Relaxed structures: AlCu

In AlCu, one Cu atom in 15 (site 2 of 3) was replaced by Ni or Pd. All runs used one cell of 30 atoms, in which the atoms and the lattice relaxed.

Ni substituting for Cu (site 2 of 3) in AlCu (C2/m), 1 in 15, relaxed in r2SCAN:
30
Lattice="3.9026 0 -5.6059 5.9731 -6.0824 0.0199 -5.9731 -6.0824 -0.0199" pbc="T T T"
Cu 3.902 -8.115 -5.604
Cu 3.902 -4.05 -5.604
Al 1.455 -8.115 -4.772
Al 1.455 -4.05 -4.772
Al 7.492 -6.082 -4.736
Al 4.438 -6.082 -4.272
Al 4.394 -10.174 -4.221
Al 4.394 -1.99 -4.221
Cu -0.068 -6.082 -4.071
Cu 5.895 -8.124 -4.041
Cu 5.895 -4.04 -4.041
Cu 3.459 -8.103 -3.103
Ni -2.569 -6.082 -3.109
Cu 3.459 -4.062 -3.103
Al 1.968 -10.16 -2.821
Al 1.949 -6.082 -2.801
Al 1.968 -2.005 -2.821
Cu 0.453 -8.114 -2.499
Cu 6.417 -6.082 -2.494
Cu 0.453 -4.05 -2.499
Cu -1.999 -8.125 -1.554
Cu -1.999 -4.04 -1.554
Cu 3.966 -6.082 -1.535
Al -0.516 -10.14 -1.354
Al -0.575 -6.082 -1.397
Al -0.516 -2.025 -1.354
Al -3.506 -6.082 -0.872
Al 2.45 -8.107 -0.824
Al 2.45 -4.058 -0.824
Cu -5.949 -6.082 -0.039

Ni substituting for Cu (site 2 of 3) in AlCu (C2/m), 1 in 15, relaxed in PBEsol:
30
Lattice="3.8902 0 -5.5894 5.9615 -6.0737 0.025 -5.9615 -6.0737 -0.025" pbc="T T T"
Cu 3.889 -8.103 -5.587
Cu 3.889 -4.044 -5.587
Al 1.455 -8.102 -4.763
Al 1.455 -4.045 -4.763
Al 7.48 -6.074 -4.723
Al 4.431 -6.074 -4.268
Al 4.386 -10.158 -4.216
Al 4.386 -1.989 -4.216
Cu -0.075 -6.074 -4.052
Cu 5.876 -8.114 -4.017
Cu 5.876 -4.034 -4.017
Cu 3.453 -8.09 -3.089
Ni -2.561 -6.074 -3.102
Cu 3.453 -4.057 -3.089
Al 1.962 -10.145 -2.812
Al 1.943 -6.074 -2.792
Al 1.962 -2.002 -2.812
Cu 0.446 -8.103 -2.496
Cu 6.398 -6.074 -2.487
Cu 0.446 -4.045 -2.496
Cu -1.992 -8.114 -1.562
Cu -1.992 -4.033 -1.562
Cu 3.961 -6.074 -1.537
Al -0.579 -6.074 -1.384
Al -0.52 -10.126 -1.342
Al -0.52 -2.022 -1.342
Al -3.508 -6.074 -0.868
Al 2.436 -8.095 -0.815
Al 2.436 -4.052 -0.815
Cu -5.935 -6.074 -0.045

Ni substituting for Cu (site 2 of 3) in AlCu (C2/m), 1 in 15, relaxed in HSE06:
30
Lattice="3.9144 0 -5.6439 6.0024 -6.1223 0.0279 -6.0024 -6.1223 -0.0279" pbc="T T T"
Cu 3.913 -8.169 -5.641
Cu 3.913 -4.076 -5.641
Al 1.451 -8.169 -4.818
Al 7.534 -6.122 -4.766
Al 1.451 -4.076 -4.818
Al 4.398 -10.251 -4.255
Al 4.452 -6.122 -4.32
Al 4.398 -1.994 -4.255
Cu 5.913 -8.181 -4.055
Cu -0.074 -6.122 -4.098
Cu 5.913 -4.064 -4.055
Cu 3.466 -8.155 -3.116
Ni -2.604 -6.122 -3.128
Cu 3.466 -4.09 -3.116
Al 1.975 -10.234 -2.84
Al 1.955 -6.122 -2.82
Al 1.975 -2.011 -2.84
Cu 0.461 -8.169 -2.523
Cu 6.443 -6.122 -2.513
Cu 0.461 -4.076 -2.523
Cu -2.005 -8.181 -1.579
Cu -2.005 -4.063 -1.579
Cu 3.985 -6.122 -1.546
Al -0.585 -6.122 -1.405
Al -0.513 -10.206 -1.349
Al -0.513 -2.039 -1.349
Al -3.515 -6.122 -0.882
Al 2.465 -8.159 -0.814
Al 2.465 -4.086 -0.814
Cu -5.969 -6.122 -0.051

Pd substituting for Cu (site 2 of 3) in AlCu (C2/m), 1 in 15, relaxed in r2SCAN:
30
Lattice="3.9223 0 -5.6471 5.9938 -6.1138 0.0135 -5.9938 -6.1138 -0.0135" pbc="T T T"
Cu 3.922 -8.155 -5.643
Cu 3.922 -4.073 -5.643
Al 1.47 -8.153 -4.787
Al 7.459 -6.114 -4.818
Al 1.47 -4.074 -4.787
Al 4.449 -10.195 -4.308
Al 4.446 -6.114 -4.29
Al 4.449 -2.032 -4.308
Cu 5.924 -8.158 -4.083
Cu -0.042 -6.114 -4.098
Cu 5.924 -4.07 -4.083
Cu 3.488 -8.146 -3.128
Pd -2.575 -6.114 -3.131
Cu 3.488 -4.082 -3.128
Al 1.961 -10.153 -2.825
Al 1.959 -6.114 -2.809
Al 1.961 -2.074 -2.825
Cu 0.43 -8.142 -2.513
Cu 6.452 -6.114 -2.533
Cu 0.43 -4.085 -2.513
Cu 3.983 -6.114 -1.561
Cu -2.006 -8.201 -1.527
Cu -2.006 -4.027 -1.527
Al -0.509 -10.195 -1.374
Al -0.509 -2.033 -1.374
Al -0.548 -6.114 -1.348
Al 2.458 -8.153 -0.837
Al -3.539 -6.114 -0.826
Al 2.458 -4.074 -0.837
Cu 6.024 -6.114 -0.055

Pd substituting for Cu (site 2 of 3) in AlCu (C2/m), 1 in 15, relaxed in PBEsol:
30
Lattice="3.9087 0 -5.6287 5.9818 -6.1032 0.0196 -5.9818 -6.1032 -0.0196" pbc="T T T"
Cu 3.908 -8.14 -5.625
Cu 3.908 -4.066 -5.625
Al 1.471 -8.138 -4.778
Al 7.449 -6.103 -4.803
Al 1.471 -4.068 -4.778
Al 4.438 -10.179 -4.299
Al 4.439 -6.103 -4.284
Al 4.438 -2.028 -4.299
Cu 5.904 -8.144 -4.056
Cu -0.05 -6.103 -4.077
Cu 5.904 -4.062 -4.056
Cu 3.482 -8.13 -3.112
Pd -2.57 -6.103 -3.12
Cu 3.482 -4.076 -3.112
Al 1.954 -10.136 -2.818
Al 1.952 -6.103 -2.797
Al 1.954 -2.071 -2.818
Cu 0.423 -8.129 -2.51
Cu 6.435 -6.103 -2.524
Cu 0.423 -4.078 -2.51
Cu 3.979 -6.103 -1.564
Cu -2 -8.188 -1.535
Cu -2 -4.019 -1.535
Al -0.514 -10.177 -1.363
Al -0.514 -2.029 -1.363
Al -0.556 -6.103 -1.34
Al 2.445 -8.14 -0.828
Al -3.541 -6.103 -0.822
Al 2.445 -4.066 -0.828
Cu 6.009 -6.103 -0.047

Pd substituting for Cu (site 2 of 3) in AlCu (C2/m), 1 in 15, relaxed in HSE06:
30
Lattice="3.9329 0 -5.6818 6.0241 -6.1545 0.0234 -6.0241 -6.1545 -0.0234" pbc="T T T"
Cu 3.931 -8.209 -5.678
Cu 3.931 -4.1 -5.678
Al 1.466 -8.208 -4.831
Al 7.5 -6.154 -4.844
Al 1.466 -4.101 -4.831
Al 4.453 -10.271 -4.339
Al 4.458 -6.154 -4.332
Al 4.453 -2.038 -4.339
Cu 5.941 -8.215 -4.092
Cu -0.051 -6.154 -4.12
Cu 5.941 -4.094 -4.092
Cu 3.493 -8.198 -3.139
Pd -2.605 -6.154 -3.148
Cu 3.493 -4.111 -3.139
Al 1.969 -10.228 -2.849
Al 1.964 -6.154 -2.823
Al 1.969 -2.081 -2.849
Cu 0.438 -8.199 -2.536
Cu 6.482 -6.154 -2.546
Cu 0.438 -4.11 -2.536
Cu -2.014 -8.256 -1.553
Cu 4.003 -6.154 -1.573
Cu -2.014 -4.053 -1.553
Al -0.507 -10.262 -1.37
Al -0.562 -6.154 -1.357
Al -0.507 -2.047 -1.37
Al 2.476 -8.208 -0.826
Al -3.551 -6.154 -0.834
Al 2.476 -4.101 -0.826
Cu 6.055 -6.154 -0.042
